Relaxed structures from a DFT study of interstitial F in MgO (Fm-3m)

They can include metastable forms and reference structures, such as a clean host or a free molecule. Learned potentials proposed many of the starting structures, and made any amorphous part.

A periodic cell (FMg39O39, charge -1), relaxed in r2SCAN:
79
Lattice="-6.306 4.204 6.306 -6.306 -6.306 4.204 6.306 4.204 6.306" pbc="T T T"
O -2.108 -2.116 2.109
Mg -2.07 -0.033 2.08
O 0.008 -0.002 2.103
F -3.161 1.047 3.166
Mg -4.197 -4.193 4.205
O -4.204 -2.107 4.206
Mg -2.076 -2.134 4.227
Mg -4.251 -0.037 4.235
Mg 0.037 -0.028 4.225
Mg -2.063 2.136 4.226
O 0.01 2.103 4.197
Mg 2.1 2.093 4.197
O -1.887 -0.209 4.398
O -4.419 2.313 4.403
Mg -6.274 -4.18 6.278
O -4.199 -4.197 6.314
O -6.257 -2.05 6.3
Mg -4.191 -2.095 6.309
Mg -6.303 0.017 6.308
O -4.199 0.007 6.311
Mg -2.077 -0.021 6.327
O 0.05 -0.006 6.345
O 2.106 2.05 6.254
Mg -4.23 2.128 6.328
O -2.105 2.105 6.302
Mg 0.005 2.093 6.304
Mg 2.078 4.176 6.276
O 4.201 4.199 6.303
O -2.107 -2.152 6.352
O -6.36 2.103 6.358
O 1.896 3.999 8.204
O -8.413 -2.091 8.396
Mg -6.31 -2.099 8.388
O -4.207 -2.105 8.407
Mg -2.112 -2.104 8.417
Mg -8.404 -0.001 8.405
O -6.306 -0.002 8.405
Mg -4.209 -0.001 8.404
O -2.124 -0.001 8.404
Mg -0.003 -0.001 8.405
Mg -6.312 2.097 8.423
O -4.207 2.102 8.401
Mg -2.112 2.102 8.392
O -0.05 2.059 8.399
Mg 2.077 2.07 8.385
Mg -4.207 4.21 8.408
O -2.108 4.213 8.396
Mg -0.034 4.178 8.378
Mg -8.423 -2.097 10.497
O -6.358 -2.106 10.453
Mg 0.003 -2.097 10.507
O -8.405 0.001 10.509
Mg -6.3 -0.02 10.504
O -4.199 -0.011 10.497
Mg -2.08 0.017 10.48
O 0.046 0.004 10.467
O -6.251 2.044 10.509
Mg -4.189 2.09 10.502
O -2.106 2.148 10.458
Mg -0.008 2.097 10.499
O -4.198 4.194 10.496
Mg -2.101 4.206 10.499
O -0.012 4.205 10.509
O -2.109 6.295 10.515
Mg -0.037 6.332 10.533
O -10.507 -2.052 10.557
O -1.901 0.197 12.414
Mg -8.406 -0.006 12.617
O -6.315 -0.005 12.608
Mg -4.238 0.029 12.583
Mg -6.312 2.102 12.616
O -4.202 2.104 12.605
Mg -2.079 2.129 12.584
Mg -4.195 4.19 12.607
O -2.1 4.2 12.607
Mg -2.117 6.3 12.62
O -6.359 2.146 14.717
Mg -4.231 2.134 14.732
O -4.186 4.203 14.712

A periodic cell (FMg39O39, charge +1), relaxed in r2SCAN:
79
Lattice="-6.306 4.204 6.306 -6.306 -6.306 4.204 6.306 4.204 6.306" pbc="T T T"
O -2.127 -2.134 2.078
Mg -2.133 -0.017 2.087
O -0.014 -0.016 2.087
Mg -4.228 -4.224 4.127
Mg -2.111 -2.114 4.074
O -2.122 0.041 4.14
O -4.224 -2.144 4.236
Mg -4.214 -0.012 4.194
Mg -0.02 -0.019 4.194
O -4.232 2.091 4.206
Mg -2.132 2.096 4.186
O -0.007 2.088 4.177
Mg 2.08 2.08 4.305
O -1.757 -1.757 5.941
F -4.342 -4.336 6.297
Mg -6.444 -4.245 6.304
O -6.357 -2.147 6.302
Mg -4.391 -2.003 6.315
Mg -6.355 0.002 6.303
O -4.222 -0.009 6.302
O 0.037 0.039 6.29
Mg -2.105 0.119 6.284
O -6.324 2.086 6.306
Mg -4.235 2.084 6.294
O -2.122 2.113 6.298
Mg -0.009 2.097 6.307
O 2.086 2.092 6.333
O -4.227 4.203 6.325
Mg -2.128 4.176 6.298
O -0.044 4.189 6.332
Mg 2.058 4.192 6.329
O 4.18 4.184 6.326
O -2.619 -2.629 6.689
O -8.438 -2.126 8.412
Mg -6.355 -2.126 8.435
Mg -8.428 -0.04 8.399
O -6.341 -0.029 8.398
Mg -4.231 -0.033 8.416
O -2.127 -0.043 8.389
Mg -0.031 -0.03 8.382
Mg -6.317 2.068 8.39
O -4.211 2.052 8.386
Mg -2.118 2.068 8.41
O -0.026 2.072 8.413
Mg 2.069 2.076 8.401
Mg -4.246 4.071 8.409
O -2.146 4.153 8.413
Mg 0.004 4.152 8.417
O 2.076 4.172 8.414
O -4.31 -2.138 8.465
Mg -2.141 -2.145 8.52
O -6.267 2.082 10.445
O -8.448 -0.02 10.544
Mg -6.317 -0.01 10.498
O -4.224 -0.026 10.511
Mg -2.136 -0.016 10.501
O -0.01 -0.022 10.523
Mg -4.212 2.07 10.492
O -2.126 2.073 10.501
Mg -0.036 2.072 10.495
O -4.22 4.197 10.482
Mg -2.126 4.155 10.534
O -0.015 4.169 10.511
Mg -0.022 6.28 10.521
O -2.134 6.2 10.569
Mg -8.302 -0.192 12.621
O -6.309 -0.018 12.615
Mg -4.22 -0.032 12.611
O -2.15 -0.011 12.595
Mg -6.186 2.099 12.592
O -4.195 2.086 12.606
Mg -2.136 2.083 12.609
Mg -4.211 4.198 12.612
O -2.125 4.165 12.624
Mg -2.12 6.268 12.63
Mg -0.019 8.39 12.614
O -6.342 2.076 14.701
Mg -4.225 2.075 14.717
O -4.224 4.176 14.708

A periodic cell (FMg39O39, charge +3), relaxed in r2SCAN:
79
Lattice="-6.306 4.204 6.306 -6.306 -6.306 4.204 6.306 4.204 6.306" pbc="T T T"
O -2.125 -2.135 2.096
Mg -2.13 -0.036 2.091
O -0.026 -0.025 2.105
Mg -4.237 -4.225 4.135
Mg -2.116 -2.121 4.112
O -4.232 -2.14 4.235
Mg -4.231 -0.007 4.195
O -2.129 -0.012 4.204
Mg -0.015 -0.019 4.206
O -4.223 2.092 4.208
Mg -2.132 2.105 4.196
O -0.013 2.089 4.181
Mg 2.073 2.077 4.279
O -1.727 -1.723 6.233
Mg -6.444 -4.254 6.307
F -4.349 -4.327 6.302
O -6.393 -2.146 6.304
Mg -4.468 -1.97 6.305
Mg -6.368 0.021 6.302
O -4.229 0.005 6.303
O 0.019 0.018 6.298
Mg -2.137 0.178 6.299
O -6.337 2.091 6.302
Mg -4.252 2.101 6.299
O -2.124 2.135 6.3
Mg -0.002 2.098 6.301
O 2.093 2.094 6.314
O -4.23 4.208 6.329
Mg -2.126 4.172 6.296
O -0.02 4.185 6.314
Mg 2.078 4.189 6.322
O 4.181 4.183 6.312
Mg 6.284 4.187 6.313
O -2.686 -2.696 6.377
O -8.435 -2.111 8.413
Mg -6.36 -2.124 8.427
O -4.248 -2.135 8.391
Mg -8.427 -0.029 8.395
O -6.338 -0.031 8.4
Mg -4.237 -0.014 8.417
O -2.128 -0.032 8.393
Mg -0.022 -0.026 8.389
Mg -6.332 2.069 8.4
O -4.231 2.053 8.403
Mg -2.121 2.075 8.412
O -0.02 2.067 8.408
Mg 2.078 2.076 8.399
Mg -4.254 4.071 8.412
O -2.141 4.128 8.411
Mg 0.025 4.137 8.412
O 2.09 4.166 8.418
Mg -2.123 -2.124 8.493
O -8.442 -0.024 10.542
Mg -6.306 -0.027 10.497
O -4.222 -0.029 10.508
Mg -2.135 -0.024 10.507
O -0.02 -0.026 10.523
O -6.314 2.073 10.507
Mg -4.205 2.066 10.497
O -2.128 2.061 10.501
Mg -0.052 2.067 10.492
Mg -2.127 4.147 10.523
O -4.218 4.195 10.485
O -0.026 4.172 10.511
O -2.131 6.267 10.494
Mg -0.004 6.28 10.52
Mg -8.26 -0.258 12.614
O -6.297 -0.027 12.613
Mg -4.207 -0.047 12.612
O -2.15 -0.035 12.616
Mg -6.125 2.071 12.606
O -4.168 2.083 12.607
Mg -2.135 2.085 12.609
Mg -4.206 4.202 12.606
O -2.128 4.192 12.603
Mg -2.12 6.288 12.626
O -6.327 2.078 14.699
Mg -4.208 2.082 14.724
O -4.219 4.181 14.705

A periodic cell (FMg39O39, atomic moments summing to 0.9 μB), relaxed in r2SCAN:
79
Lattice="-6.306 4.204 6.306 -6.306 -6.306 4.204 6.306 4.204 6.306" pbc="T T T"
O -2.107 -2.126 2.108
Mg -2.105 0.006 2.107
O 0.015 -0.012 2.105
F -3.574 1.482 3.588
Mg -4.194 -4.199 4.208
O -4.197 -2.143 4.197
Mg -2.065 -2.139 4.198
Mg -4.203 -0.164 4.197
O -1.979 -0.123 4.228
Mg 0.038 -0.044 4.197
Mg -1.927 2.099 4.196
O 0.049 2.093 4.19
Mg 2.111 2.083 4.19
O -4.681 2.566 4.66
Mg -6.269 -4.218 6.26
O -4.188 -4.201 6.311
O -6.278 -2.094 6.291
Mg -4.191 -2.123 6.308
O -2.099 -2.132 6.3
Mg -6.305 0.009 6.297
O -4.193 0.002 6.273
Mg -2.08 -0.021 6.278
O 0.027 -0.008 6.297
O -2.1 2.092 6.271
Mg 0.027 2.087 6.301
O 2.111 2.064 6.269
Mg -2.106 4.197 6.296
Mg 2.112 4.162 6.27
O -6.386 2.089 6.378
Mg -4.205 2.102 6.44
O 2.075 4.089 8.291
O -8.407 -2.132 8.39
Mg -6.284 -2.1 8.386
O -4.197 -2.109 8.389
Mg -2.115 -2.089 8.398
Mg -8.387 -0.005 8.39
O -6.297 -0.018 8.395
Mg -4.199 -0.015 8.396
O -2.118 0.013 8.379
Mg -0.015 0.008 8.391
Mg -6.323 2.098 8.419
O -4.193 2.094 8.426
Mg -2.085 2.096 8.398
O -0.004 2.083 8.39
Mg 2.111 2.074 8.372
Mg -4.199 4.215 8.413
O -2.083 4.191 8.403
Mg 0.021 4.18 8.383
O -6.31 -2.12 10.478
O -2.104 -2.112 10.491
O -8.388 -0.014 10.495
Mg -6.303 -0.025 10.483
O -4.193 -0.02 10.463
Mg -2.065 -0.016 10.47
O 0.028 0.006 10.473
O -6.268 2.055 10.511
Mg -4.188 2.087 10.49
O -2.092 2.101 10.485
Mg -0.004 2.081 10.495
O -4.186 4.177 10.496
Mg -2.097 4.179 10.5
O 0.026 4.202 10.496
O -2.131 6.287 10.495
Mg -0.151 6.298 10.502
O -10.492 -2.029 10.58
Mg -4.201 -0.01 12.447
O -1.982 0.025 12.492
Mg -8.406 -0.017 12.589
O -6.281 -0.02 12.608
Mg -6.3 2.09 12.62
O -4.188 2.067 12.609
Mg -2.075 2.078 12.588
Mg -4.19 4.191 12.581
O -2.099 4.179 12.597
Mg -2.117 6.301 12.628
Mg 0.007 8.399 12.602
O -6.386 2.176 14.699
Mg -4.199 2.241 14.705
O -4.189 4.223 14.692

A periodic cell (FMg39O39, charge +2, atomic moments summing to 0.9 μB), relaxed in r2SCAN:
79
Lattice="-6.306 4.204 6.306 -6.306 -6.306 4.204 6.306 4.204 6.306" pbc="T T T"
O -2.126 -2.133 2.095
Mg -2.131 -0.032 2.095
O -0.023 -0.025 2.105
Mg -4.233 -4.225 4.127
Mg -2.114 -2.119 4.11
O -4.233 -2.137 4.238
Mg -4.228 -0.005 4.195
O -2.129 -0.012 4.202
Mg -0.017 -0.02 4.207
O -4.224 2.092 4.209
Mg -2.133 2.103 4.192
O -0.011 2.088 4.181
Mg 2.073 2.076 4.281
O -1.727 -1.729 6.225
Mg -6.445 -4.254 6.306
F -4.347 -4.335 6.308
O -6.389 -2.143 6.303
Mg -4.468 -1.965 6.304
Mg -6.374 0.023 6.301
O -4.23 0.005 6.303
O 0.016 0.013 6.295
Mg -2.132 0.176 6.3
O -6.337 2.093 6.304
Mg -4.249 2.101 6.299
O -2.125 2.133 6.3
Mg -0.005 2.096 6.304
O 2.091 2.094 6.313
O -4.23 4.208 6.33
Mg -2.127 4.172 6.293
O -0.022 4.185 6.315
Mg 2.075 4.19 6.323
O 4.179 4.182 6.315
Mg 6.284 4.187 6.313
O -2.692 -2.693 6.378
O -8.435 -2.114 8.413
Mg -6.361 -2.124 8.429
O -4.249 -2.135 8.39
Mg -8.427 -0.031 8.393
O -6.337 -0.03 8.399
Mg -4.235 -0.015 8.417
O -2.13 -0.034 8.393
Mg -0.024 -0.027 8.387
Mg -6.332 2.069 8.4
O -4.23 2.054 8.401
Mg -2.119 2.073 8.415
O -0.018 2.067 8.408
Mg 2.077 2.075 8.396
Mg -4.252 4.069 8.412
O -2.14 4.128 8.411
Mg 0.026 4.135 8.413
O 2.088 4.166 8.417
Mg -2.123 -2.125 8.5
O -8.44 -0.024 10.545
Mg -6.306 -0.026 10.495
O -4.222 -0.03 10.508
Mg -2.133 -0.022 10.509
O -0.013 -0.025 10.526
O -6.313 2.072 10.504
Mg -4.206 2.066 10.497
O -2.128 2.065 10.501
Mg -0.052 2.068 10.489
Mg -2.126 4.149 10.526
O -4.219 4.195 10.485
O -0.024 4.175 10.51
O -2.133 6.267 10.491
Mg -0.003 6.284 10.52
Mg -8.262 -0.259 12.613
O -6.295 -0.024 12.613
Mg -4.205 -0.045 12.613
O -2.147 -0.034 12.612
Mg -6.126 2.074 12.607
O -4.171 2.082 12.606
Mg -2.135 2.084 12.609
Mg -4.208 4.201 12.609
O -2.13 4.192 12.605
Mg -2.121 6.286 12.626
O -6.33 2.077 14.701
Mg -4.208 2.08 14.724
O -4.22 4.181 14.705

A periodic cell (FMg80O80, charge -1), relaxed in r2SCAN:
161
Lattice="-4.204 8.408 8.408 -8.408 8.408 -4.204 -4.204 -8.408 8.408" pbc="T T T"
O -4.206 4.207 -2.097
Mg -8.423 6.308 -2.094
O -6.312 6.308 -2.096
O -8.413 8.406 -2.09
Mg -0.005 0.001 0.004
O -4.2 2.11 -0.01
Mg -2.102 2.094 -0.005
O -10.51 4.204 0.005
Mg -8.412 4.202 -0.005
O -6.321 4.206 -0.017
Mg -4.213 4.204 -0.012
O -8.413 6.305 0
Mg -6.308 6.305 -0.006
Mg -8.407 8.409 0.001
O -4.258 4.202 2.044
O -4.207 -0.008 2.103
Mg -2.108 -0.007 2.095
O -2.106 2.049 2.051
O -10.509 2.109 2.107
Mg -8.408 2.099 2.102
O -6.316 2.104 2.097
Mg -4.207 2.101 2.097
Mg -10.505 4.202 2.108
O -8.407 4.203 2.097
Mg -6.314 4.201 2.087
O -10.505 6.304 2.103
Mg -8.403 6.306 2.098
O -6.308 6.306 2.093
Mg -10.51 8.409 2.103
O -8.403 8.398 2.101
O -10.516 10.497 2.105
Mg -8.379 10.478 2.13
Mg -10.55 12.576 2.131
O -2.31 3.997 3.998
Mg -6.305 -2.113 4.214
O -4.202 -2.102 4.215
Mg -2.107 -2.101 4.209
Mg -8.421 0.002 4.212
O -6.321 -0.014 4.208
Mg -4.22 -0.01 4.203
O -2.106 -0.008 4.206
O -4.261 2.046 4.2
O -12.612 2.109 4.209
Mg -10.512 2.11 4.221
O -8.406 2.107 4.207
Mg -6.317 2.088 4.2
Mg -2.129 2.071 4.178
Mg -12.605 4.204 4.212
O -10.499 4.201 4.203
Mg -8.402 4.203 4.202
O -6.313 4.2 4.198
Mg -4.236 4.177 4.174
O -12.606 6.307 4.2
Mg -10.495 6.307 4.197
O -8.391 6.302 4.189
Mg -6.3 6.305 4.198
O -4.215 6.309 4.196
O -10.504 8.404 4.195
Mg -8.401 8.399 4.212
O -6.302 8.399 4.204
Mg -10.501 10.504 4.206
O -10.519 12.607 4.211
O -10.515 0.054 4.261
O -8.403 10.456 4.256
Mg -6.297 -4.204 6.318
O -4.188 -4.202 6.324
Mg -8.409 -2.099 6.305
O -6.304 -2.1 6.317
Mg -4.202 -2.103 6.313
Mg -10.514 0.012 6.317
O -8.408 0.002 6.314
Mg -6.311 -0.003 6.306
O -4.207 -0.007 6.309
Mg -12.62 2.098 6.306
O -10.506 2.113 6.322
Mg -8.408 2.102 6.311
O -6.314 2.097 6.307
Mg -4.212 2.097 6.294
O -12.603 4.2 6.299
Mg -10.501 4.212 6.307
O -8.398 4.2 6.304
Mg -6.306 4.199 6.306
O -4.221 4.198 6.308
Mg -12.583 6.33 6.279
O -10.452 6.307 6.253
Mg -8.396 6.304 6.297
O -6.313 6.302 6.306
Mg -4.238 6.332 6.331
Mg -10.505 8.409 6.303
O -8.398 8.399 6.311
Mg -6.312 8.417 6.307
O -12.606 8.461 6.251
Mg -12.611 10.518 6.291
O -10.511 10.518 6.302
Mg -8.408 10.501 6.311
O -12.623 12.61 6.308
Mg -10.516 12.612 6.298
O -12.404 6.509 8.207
O -6.305 -4.201 8.402
O -8.41 -2.1 8.398
Mg -6.305 -2.099 8.41
O -10.506 -0.008 8.406
Mg -8.403 -0.003 8.409
O -6.305 0.002 8.402
Mg -4.199 0.012 8.399
O -12.605 2.089 8.407
Mg -10.501 2.098 8.422
O -8.399 2.097 8.408
Mg -6.305 2.102 8.404
O -4.207 2.113 8.393
Mg -12.577 4.172 8.385
O -10.493 4.199 8.408
Mg -8.408 4.199 8.409
O -6.317 4.2 8.41
Mg -4.215 4.213 8.409
Mg -10.477 6.331 8.384
O -8.401 6.302 8.41
Mg -6.318 6.305 8.418
Mg -12.585 8.438 8.382
Mg -8.403 8.416 8.408
O -6.317 8.4 8.404
O -10.459 8.46 8.404
O -12.613 10.518 8.404
Mg -10.502 10.517 8.402
O -4.263 6.306 8.463
F -13.666 5.252 9.467
Mg -6.33 -4.23 10.48
Mg -8.408 -2.112 10.502
O -6.306 -2.098 10.497
Mg -10.493 -0.011 10.512
O -8.391 -0.014 10.508
Mg -6.293 0.002 10.504
O -10.451 2.045 10.515
Mg -8.396 2.088 10.515
O -6.308 2.108 10.507
Mg -10.475 4.176 10.54
O -8.401 4.201 10.517
Mg -6.312 4.204 10.512
Mg -12.578 6.338 10.541
O -10.499 6.31 10.519
Mg -8.414 6.306 10.517
O -6.323 6.304 10.526
Mg -14.742 8.439 10.538
O -12.609 8.419 10.517
Mg -10.508 8.413 10.502
O -12.398 3.994 10.715
O -14.927 6.516 10.716
Mg -6.337 -2.071 12.584
Mg -8.409 0.004 12.621
O -6.308 0.012 12.607
Mg -10.506 2.1 12.617
O -8.397 2.103 12.618
Mg -6.305 2.099 12.613
Mg -12.587 4.178 12.641
Mg -8.399 4.201 12.628
Mg -14.744 6.331 12.641
O -12.611 6.308 12.625
O -10.455 4.202 12.671
O -8.462 0.054 14.719
O -10.515 2.111 14.724
Mg -8.416 2.109 14.721

A periodic cell (FMg80O80, charge +1), relaxed in r2SCAN:
161
Lattice="-4.204 8.408 8.408 -8.408 8.408 -4.204 -4.204 -8.408 8.408" pbc="T T T"
O -4.203 4.201 -2.099
Mg -8.427 6.288 -2.106
O -6.311 6.281 -2.101
O -8.411 8.406 -2.104
O -4.209 2.103 0
Mg -2.117 2.102 -0.007
Mg -8.409 4.202 -0.009
O -6.307 4.2 -0.004
Mg -4.202 4.2 -0.004
O -8.411 6.306 -0.01
Mg -6.309 6.291 0.006
Mg -8.416 8.405 -0.002
Mg -6.308 -0.001 2.105
O -4.213 -0.004 2.102
Mg -2.122 -0.018 2.097
O -10.5 2.111 2.097
Mg -8.397 2.092 2.08
O -6.311 2.098 2.099
Mg -4.21 2.101 2.099
O -2.125 2.095 2.102
Mg -10.517 4.215 2.08
O -8.408 4.202 2.073
Mg -6.279 4.208 2.081
O -4.188 4.204 2.084
O -10.509 6.302 2.097
Mg -8.403 6.332 2.08
O -6.301 6.313 2.085
Mg -10.508 8.408 2.098
O -8.407 8.427 2.081
Mg -6.307 8.4 2.115
O -10.508 10.508 2.101
Mg -8.422 10.51 2.115
Mg -10.51 12.613 2.11
Mg -10.504 2.106 4.126
Mg -8.388 4.224 4.069
O -6.242 4.208 4.141
O -8.404 6.373 4.14
Mg -6.307 -2.105 4.208
O -4.207 -2.102 4.206
Mg -2.107 -2.104 4.199
O -10.507 0.017 4.23
Mg -8.406 -0.017 4.192
O -6.312 0.003 4.215
Mg -4.204 -0.002 4.203
O -2.104 -0.004 4.196
O -12.593 2.105 4.229
O -8.422 2.105 4.239
Mg -6.287 2.114 4.19
O -4.199 2.097 4.204
Mg -2.116 2.095 4.213
O -10.505 4.189 4.238
Mg -4.183 4.209 4.181
O -2.1 4.201 4.202
O -12.604 6.3 4.211
Mg -10.495 6.326 4.189
Mg -6.294 6.318 4.194
O -4.187 6.311 4.202
Mg -12.607 8.41 4.203
O -10.511 8.418 4.203
Mg -8.402 8.433 4.181
O -6.297 8.421 4.205
Mg -10.512 10.512 4.208
O -8.41 10.515 4.209
Mg -12.603 12.609 4.215
O -10.512 12.609 4.21
O -12.607 14.713 4.207
O -8.041 4.574 5.94
Mg -6.305 -4.206 6.305
O -4.197 -4.208 6.31
Mg -8.4 -2.125 6.308
O -6.301 -2.108 6.308
Mg -4.196 -2.106 6.306
Mg -10.533 -0.12 6.311
O -8.428 -0.028 6.308
Mg -6.268 -0.034 6.309
O -4.196 -0.007 6.306
Mg -8.274 1.934 6.32
F -10.64 1.972 6.311
Mg -12.73 2.079 6.309
O -6.286 2.104 6.307
Mg -4.185 2.09 6.308
O -12.637 4.183 6.307
Mg -6.16 4.228 6.288
O -4.168 4.206 6.307
Mg -10.676 4.337 6.319
Mg -12.643 6.344 6.306
O -10.508 6.326 6.307
Mg -4.182 6.333 6.303
O -6.244 6.368 6.298
Mg -8.384 6.455 6.288
O -12.617 8.415 6.303
Mg -10.522 8.429 6.305
O -8.406 8.446 6.308
Mg -6.279 8.43 6.302
Mg -12.615 10.511 6.307
O -10.516 10.513 6.307
Mg -8.411 10.517 6.306
O -12.62 12.608 6.303
Mg -10.513 12.602 6.307
O -8.908 3.702 6.685
O -6.302 -4.208 8.404
Mg -4.218 -4.203 8.393
O -8.409 -2.108 8.405
Mg -6.305 -2.107 8.407
O -10.518 0.007 8.388
Mg -8.409 -0.033 8.441
O -6.301 -0.009 8.403
O -12.607 2.096 8.388
Mg -6.303 2.095 8.424
O -4.206 2.104 8.406
Mg -12.642 4.203 8.44
O -6.327 4.195 8.39
O -12.619 6.309 8.404
Mg -10.518 6.31 8.426
O -8.42 6.287 8.391
Mg -6.31 6.304 8.391
O -14.709 8.412 8.409
Mg -12.613 8.411 8.406
O -10.512 8.407 8.408
Mg -8.413 8.419 8.418
O -6.309 8.415 8.411
Mg -4.207 8.405 8.409
Mg -14.71 10.511 8.404
O -12.611 10.508 8.405
Mg -10.511 10.51 8.404
O -8.426 2.014 8.47
Mg -10.518 2.095 8.521
O -10.597 4.188 8.47
Mg -8.431 4.183 8.524
Mg -6.321 -4.197 10.504
Mg -8.404 -2.104 10.513
O -6.303 -2.102 10.506
O -8.409 -0.018 10.527
Mg -6.31 0.001 10.513
O -10.519 2.097 10.539
Mg -8.404 2.075 10.541
O -6.307 2.102 10.513
O -12.634 4.201 10.531
Mg -10.54 4.209 10.542
O -8.419 4.198 10.532
Mg -6.304 4.2 10.517
O -14.709 6.315 10.516
Mg -12.616 6.305 10.514
O -10.515 6.309 10.518
Mg -8.415 6.311 10.519
O -6.316 6.298 10.501
Mg -14.709 8.408 10.503
O -12.615 8.41 10.514
Mg -6.307 -2.096 12.612
Mg -8.402 0 12.616
Mg -10.51 2.102 12.621
O -8.402 2.104 12.619
Mg -12.619 4.201 12.622
O -10.514 4.204 12.621
Mg -8.411 4.204 12.615
O -6.309 4.204 12.608
Mg -14.714 6.29 12.608
O -12.616 6.305 12.618
O -8.383 0.024 14.724
O -10.502 2.108 14.721
Mg -8.407 2.105 14.708

A periodic cell (FMg80O80, atomic moments summing to 0.9 μB), relaxed in r2SCAN:
161
Lattice="-4.204 8.408 8.408 -8.408 8.408 -4.204 -4.204 -8.408 8.408" pbc="T T T"
O -4.213 4.213 -2.108
Mg -8.438 6.311 -2.072
O -6.308 6.306 -2.064
O -8.415 8.412 -2.084
Mg -0.002 0.004 0.003
O -4.21 2.108 -0.005
Mg -2.105 2.099 -0.005
O -10.506 4.206 0.002
Mg -8.407 4.203 0.004
O -6.308 4.201 0.002
Mg -4.207 4.203 -0.004
O -8.41 6.305 0.008
Mg -6.307 6.305 0.006
Mg -8.406 8.408 0.003
Mg -6.289 0.015 2.102
O -4.206 0.001 2.105
Mg -2.105 -0.002 2.098
O -10.505 2.143 2.103
Mg -8.393 2.116 2.104
O -6.305 2.103 2.102
Mg -4.202 2.1 2.097
O -2.105 2.077 2.075
Mg -10.507 4.213 2.104
O -8.4 4.208 2.101
Mg -6.301 4.203 2.1
O -4.212 4.203 2.086
O -10.507 6.305 2.103
Mg -8.405 6.305 2.099
O -6.301 6.304 2.1
Mg -10.508 8.398 2.101
O -8.402 8.399 2.101
O -10.512 10.467 2.103
Mg -8.373 10.48 2.102
Mg -10.516 12.449 2.108
O -2.127 4.099 4.1
Mg -6.29 -2.104 4.221
O -4.204 -2.102 4.215
Mg -2.108 -2.102 4.212
Mg -8.424 0.008 4.212
O -6.312 -0.004 4.204
Mg -4.206 -0.004 4.205
O -2.105 -0.007 4.206
Mg -10.513 2.132 4.236
O -8.399 2.112 4.203
Mg -6.305 2.1 4.204
O -4.215 2.085 4.204
Mg -2.099 2.072 4.172
Mg -12.61 4.206 4.204
O -10.503 4.21 4.204
Mg -8.403 4.206 4.203
O -6.297 4.206 4.204
Mg -4.189 4.189 4.19
O -12.606 6.307 4.197
Mg -10.499 6.305 4.197
O -8.401 6.304 4.193
Mg -6.314 6.305 4.189
O -4.187 6.302 4.21
O -10.508 8.404 4.201
Mg -8.406 8.404 4.202
O -6.309 8.402 4.201
Mg -10.507 10.492 4.215
O -8.409 10.494 4.212
O -10.508 12.619 4.19
O -10.507 0.094 4.298
Mg -6.312 -4.201 6.306
O -4.203 -4.196 6.309
Mg -8.399 -2.099 6.319
O -6.307 -2.101 6.308
Mg -4.202 -2.103 6.31
Mg -10.515 0.031 6.336
O -8.402 -0.001 6.315
Mg -6.309 -0.001 6.306
O -4.208 -0.006 6.306
Mg -12.611 2.104 6.31
O -10.504 2.125 6.332
Mg -8.408 2.103 6.31
O -6.305 2.1 6.305
Mg -4.217 2.084 6.303
O -12.604 4.203 6.293
Mg -10.505 4.207 6.313
O -8.402 4.201 6.303
Mg -6.317 4.19 6.305
O -4.19 4.21 6.303
Mg -12.576 6.304 6.278
O -10.478 6.308 6.277
Mg -8.407 6.305 6.297
O -6.342 6.303 6.303
Mg -4.357 6.311 6.312
O -12.607 8.419 6.289
Mg -10.503 8.407 6.303
O -8.411 8.412 6.304
Mg -6.333 8.437 6.31
Mg -12.609 10.511 6.304
O -10.511 10.512 6.304
Mg -8.412 10.517 6.304
O -12.612 12.606 6.316
Mg -10.513 12.602 6.318
O -12.503 6.334 8.304
O -4.209 -6.288 8.414
O -6.31 -4.201 8.4
O -8.407 -2.102 8.407
Mg -6.302 -2.102 8.401
O -10.503 -0.003 8.416
Mg -8.403 0 8.411
O -6.301 0.003 8.403
Mg -4.201 0 8.403
O -12.604 2.088 8.408
Mg -10.505 2.106 8.416
O -8.398 2.096 8.411
Mg -6.303 2.104 8.407
O -4.201 2.106 8.403
Mg -12.614 4.21 8.416
O -10.489 4.202 8.409
Mg -8.404 4.198 8.407
O -6.312 4.198 8.407
Mg -4.211 4.22 8.415
Mg -10.478 6.305 8.378
O -8.405 6.305 8.408
Mg -6.333 6.31 8.436
O -14.707 8.395 8.416
Mg -12.595 8.396 8.396
O -10.494 8.419 8.408
Mg -8.408 8.414 8.409
O -6.325 8.412 8.41
O -12.612 10.506 8.412
Mg -10.508 10.509 8.407
O -4.298 6.303 8.502
F -14.103 5.698 9.908
Mg -6.302 -4.236 10.481
Mg -8.415 -2.106 10.494
O -6.302 -2.101 10.47
Mg -10.497 -0.005 10.512
O -8.393 -0.011 10.515
Mg -6.298 0.011 10.494
O -10.476 2.072 10.515
Mg -8.398 2.092 10.513
O -6.3 2.101 10.511
O -12.503 4.097 10.538
Mg -10.478 4.171 10.512
O -8.399 4.198 10.513
Mg -6.306 4.204 10.513
Mg -12.448 6.313 10.519
O -10.468 6.308 10.516
Mg -8.405 6.305 10.519
O -6.331 6.304 10.536
O -12.616 8.396 10.509
Mg -14.718 8.564 10.518
O -15.199 6.792 10.99
Mg -6.309 -2.097 12.454
Mg -8.41 0.006 12.63
Mg -10.506 2.1 12.614
O -8.399 2.109 12.612
Mg -6.303 2.115 12.602
Mg -12.599 4.191 12.599
O -10.494 4.206 12.622
Mg -8.402 4.205 12.616
O -12.619 6.304 12.6
Mg -14.722 6.315 12.764
O -8.499 0.094 14.713
O -10.535 2.127 14.712
Mg -8.435 2.132 14.721
